Crystal record: W3VS6Te2 (Imm2)

The starting structure is that of WS2 (P6_3/mmc), with 1/4 of the W replaced by V and 1/4 of the S replaced by Te in one ordered arrangement.

The geometry is from r2SCAN+D3(BJ) (our DFT code, 500 eV cutoff) under symmetry constraints. Values from the hybrid HSE06+D3(BJ) (our DFT code) and rVV10 (our DFT code) follow a separate relaxation.

Computing times, on virtual CPUs of a shared AMD EPYC server
Method | k-points | One run
r2SCAN+D3(BJ) (our DFT code) | 10×10×10 | 2.1 min on 4 CPUs
r2SCAN+D3(BJ) (VASP) | 10×10×10 | not given
rVV10 (our DFT code) | 10×10×10 | 2.9 min on 2 CPUs
r2SCAN-L (VASP) | 10×10×10 | not given
r2SCAN (our DFT code) | 10×10×10 | 4.3 min on 6 CPUs
HSE06+D3(BJ) (our DFT code) | 10×10×10 | 5.6 min on 16 CPUs
One run is the wall time to compute the 12-atom cell from scratch, at fixed geometry with those k-points, plus any analysis of its bands, orbitals and charges, which differs between methods.

The formation energy's elemental references include the S8 molecule. HSE06+D3(BJ) (our DFT code): In tests on layered crystals, this functional made a layer's own lattice about 1% too small, and put the layers about 3% too close. HSE06+D3(BJ) tends to make a metal's bands too wide and its moments too large, so a GGA is often nearer to measurement. The density of states is a broadened average over interpolated bands, and can be 20% or more from the value at the Fermi level itself.

Method | Formation energy (eV/atom) | Volume per atom (Å³) | Density of states within 0.4 eV of E_F (states/eV per atom)
r2SCAN+D3(BJ) | −0.768 | 19.60 | 0.29
HSE06+D3(BJ) | −0.786 | 18.04 | 0.19
rVV10 | −0.671 | 20.39 | 0.34

It has no band gap in r2SCAN+D3(BJ), and the states at the Fermi level are mainly V d and W d. It has none in HSE06+D3(BJ) either.

The crystal is orthorhombic (Imm2). Its primitive cell in extended XYZ format, in Å:
12
Lattice="-3.2318 0 0 0 0 -5.6115 1.6159 -12.9663 -2.8058" pbc="T T T"
S -1.616 -11.48 -6.496
S -1.616 -7.973 -4.691
S 0 -1.486 -3.69
S 0 -4.994 -1.885
S 0 -11.487 -3.76
S -1.616 -1.479 -0.954
V 0 0 -1.83
Te -1.616 -4.498 -4.703
Te 0 -8.468 -1.897
W -1.616 0 -4.68
W 0 -6.493 -3.75
W -1.616 -6.474 -6.555